Crystal record: Ag2InGaO4 (P2/c)

Ag2InGaO4 was modelled from AgInO2 (R-3m) by making a 2 + 2 superlattice of In and Ga (11-20) planes.

Method
Structure relaxed by HSE06 in the program VASP. Relaxed separately: r2SCAN (VASP) and the machine-learned potential SevenNet-l3i5.

Computing times, on virtual CPUs of a shared Intel Xeon server
Method | k-points | One run
HSE06 (VASP) | 3×3×3 | 22 min on 16 CPUs
r2SCAN (VASP) | 5×4×4 | 3.2 min on 6 CPUs
r2SCAN+D4 (VASP) | 5×4×4 | 6.6 min on 2 CPUs
mBEEF (VASP) | 5×4×4 | 6.9 min on 2 CPUs
SevenNet-l3i5 | n/a | under 1 s on 1 CPU
One run is the wall time to compute the 16-atom cell from scratch, at fixed geometry with those k-points, plus any analysis of its bands, orbitals and charges, which differs between methods. Semilocal runs correct the energies, forces and stresses of HSE06 (VASP) for a coarse k-mesh, and a single run's time leaves them out.

The HSE06 k-mesh is coarse, which can put its gap about 0.05 eV off.

Structure
The crystal is monoclinic (P2/c). Its primitive cell in POSCAR format:
Ag2InGaO4
1.0
1.5733 -5.1969 0
-6.5016 -0.0739 0
0 0 -6.3236
O Ag Ga In
8 4 2 2
Direct
0.1243 0.3362 0.9843
0.0955 0.3325 0.5164
0.5955 0.3325 0.2336
0.6243 0.3362 0.7657
0.8757 0.6638 0.9843
0.9045 0.6675 0.5164
0.4045 0.6675 0.2336
0.3757 0.6638 0.7657
0 0 0.9913
0 0 0.5113
0.5 0 0.2387
0.5 0 0.7587
0.5 0.5 0.9943
0 0.5 0.7557
0.5 0.5 0.5056
0 0.5 0.2444

Stability
At 0 K, SevenNet-l3i5 finds no imaginary vibration in a supercell of 32 atoms.

Properties
Property | Method and value
Band gap (eV) | HSE06 gives 1.77, r2SCAN gives 0.82
Formation energy (eV/atom) | HSE06 gives −1.198, r2SCAN gives −1.343, SevenNet-l3i5 gives −1.131
Volume per atom (Å³) | HSE06 gives 13.40, r2SCAN gives 13.35, SevenNet-l3i5 gives 13.95
Bulk modulus (GPa) | SevenNet-l3i5 gives 118
Harmonic-mean electron mass (m_e) | HSE06 gives 0.331, r2SCAN gives 0.322

In HSE06 the gap is nearly direct in this ordered cell; the valence edge is mainly Ag d and O p. Local-orbital WC in the program SIESTA disagrees on the band gap, giving 0.37 eV.